Relaxed structures: TiPt3

In TiPt3, one Ti atom in 8 was replaced by Ag, In or Pb. All runs used one cell of 32 atoms, in which the atoms and the lattice relaxed.

TiPt3 (Pm-3m), relaxed in r2SCAN+rVV10:
{"group": "Pm-3m", "cell": {"a": 3.908}, "sites": [["Pt", "3c", 0, 0.5, 0.5], ["Ti", "1a", 0, 0, 0]]}

Ag substituting for Ti in TiPt3 (Pm-3m), 1 in 8, relaxed in r2SCAN:
{"group": "Pm-3m", "cell": {"a": 7.849}, "sites": [["Ag", "1a", 0, 0, 0], ["Pt", "12i", 0, 0.2552, 0.2552], ["Pt", "12j", 0.2511, 0.2511, 0.5], ["Ti", "1b", 0.5, 0.5, 0.5], ["Ti", "3c", 0, 0.5, 0.5], ["Ti", "3d", 0, 0, 0.5]]}

Ag substituting for Ti in TiPt3 (Pm-3m), 1 in 8, relaxed in PBEsol:
{"group": "Pm-3m", "cell": {"a": 7.805}, "sites": [["Ag", "1a", 0, 0, 0], ["Pt", "12i", 0, 0.2548, 0.2548], ["Pt", "12j", 0.251, 0.251, 0.5], ["Ti", "1b", 0.5, 0.5, 0.5], ["Ti", "3c", 0, 0.5, 0.5], ["Ti", "3d", 0, 0, 0.5]]}

Ag substituting for Ti in TiPt3 (Pm-3m), 1 in 8, relaxed in r2SCAN+rVV10:
{"group": "Pm-3m", "cell": {"a": 7.823}, "sites": [["Ag", "1a", 0, 0, 0], ["Pt", "12i", 0, 0.2549, 0.2549], ["Pt", "12j", 0.251, 0.251, 0.5], ["Ti", "1b", 0.5, 0.5, 0.5], ["Ti", "3c", 0, 0.5, 0.5], ["Ti", "3d", 0, 0, 0.5]]}

Ag substituting for Ti in TiPt3 (Pm-3m), 1 in 8, relaxed in HSE06:
{"group": "Pm-3m", "cell": {"a": 7.825}, "sites": [["Ag", "1a", 0, 0, 0], ["Pt", "12i", 0, 0.2556, 0.2556], ["Pt", "12j", 0.2512, 0.2512, 0.5], ["Ti", "1b", 0.5, 0.5, 0.5], ["Ti", "3c", 0, 0.5, 0.5], ["Ti", "3d", 0, 0, 0.5]]}

In substituting for Ti in TiPt3 (Pm-3m), 1 in 8, relaxed in r2SCAN:
{"group": "Pm-3m", "cell": {"a": 7.864}, "sites": [["In", "1a", 0, 0, 0], ["Pt", "12i", 0, 0.2554, 0.2554], ["Pt", "12j", 0.2509, 0.2509, 0.5], ["Ti", "1b", 0.5, 0.5, 0.5], ["Ti", "3c", 0, 0.5, 0.5], ["Ti", "3d", 0, 0, 0.5]]}

In substituting for Ti in TiPt3 (Pm-3m), 1 in 8, relaxed in PBEsol:
{"group": "Pm-3m", "cell": {"a": 7.821}, "sites": [["In", "1a", 0, 0, 0], ["Pt", "12i", 0, 0.2554, 0.2554], ["Pt", "12j", 0.2509, 0.2509, 0.5], ["Ti", "1b", 0.5, 0.5, 0.5], ["Ti", "3c", 0, 0.5, 0.5], ["Ti", "3d", 0, 0, 0.5]]}

In substituting for Ti in TiPt3 (Pm-3m), 1 in 8, relaxed in r2SCAN+rVV10:
{"group": "Pm-3m", "cell": {"a": 7.838}, "sites": [["In", "1a", 0, 0, 0], ["Pt", "12i", 0, 0.2552, 0.2552], ["Pt", "12j", 0.2509, 0.2509, 0.5], ["Ti", "1b", 0.5, 0.5, 0.5], ["Ti", "3c", 0, 0.5, 0.5], ["Ti", "3d", 0, 0, 0.5]]}

In substituting for Ti in TiPt3 (Pm-3m), 1 in 8, relaxed in HSE06:
{"group": "Pm-3m", "cell": {"a": 7.841}, "sites": [["In", "1a", 0, 0, 0], ["Pt", "12i", 0, 0.2556, 0.2556], ["Pt", "12j", 0.251, 0.251, 0.5], ["Ti", "1b", 0.5, 0.5, 0.5], ["Ti", "3c", 0, 0.5, 0.5], ["Ti", "3d", 0, 0, 0.5]]}

Pb substituting for Ti in TiPt3 (Pm-3m), 1 in 8, relaxed in r2SCAN:
{"group": "Pm-3m", "cell": {"a": 7.888}, "sites": [["Pb", "1a", 0, 0, 0], ["Pt", "12i", 0, 0.2584, 0.2584], ["Pt", "12j", 0.2514, 0.2514, 0.5], ["Ti", "1b", 0.5, 0.5, 0.5], ["Ti", "3c", 0, 0.5, 0.5], ["Ti", "3d", 0, 0, 0.5]]}

Pb substituting for Ti in TiPt3 (Pm-3m), 1 in 8, relaxed in PBEsol:
{"group": "Pm-3m", "cell": {"a": 7.844}, "sites": [["Pb", "1a", 0, 0, 0], ["Pt", "12i", 0, 0.2581, 0.2581], ["Pt", "12j", 0.2514, 0.2514, 0.5], ["Ti", "1b", 0.5, 0.5, 0.5], ["Ti", "3c", 0, 0.5, 0.5], ["Ti", "3d", 0, 0, 0.5]]}

Pb substituting for Ti in TiPt3 (Pm-3m), 1 in 8, relaxed in r2SCAN+rVV10:
{"group": "Pm-3m", "cell": {"a": 7.861}, "sites": [["Pb", "1a", 0, 0, 0], ["Pt", "12i", 0, 0.258, 0.258], ["Pt", "12j", 0.2514, 0.2514, 0.5], ["Ti", "1b", 0.5, 0.5, 0.5], ["Ti", "3c", 0, 0.5, 0.5], ["Ti", "3d", 0, 0, 0.5]]}

Pb substituting for Ti in TiPt3 (Pm-3m), 1 in 8, relaxed in HSE06:
{"group": "Pm-3m", "cell": {"a": 7.863}, "sites": [["Pb", "1a", 0, 0, 0], ["Pt", "12i", 0, 0.2579, 0.2579], ["Pt", "12j", 0.2513, 0.2513, 0.5], ["Ti", "1b", 0.5, 0.5, 0.5], ["Ti", "3c", 0, 0.5, 0.5], ["Ti", "3d", 0, 0, 0.5]]}
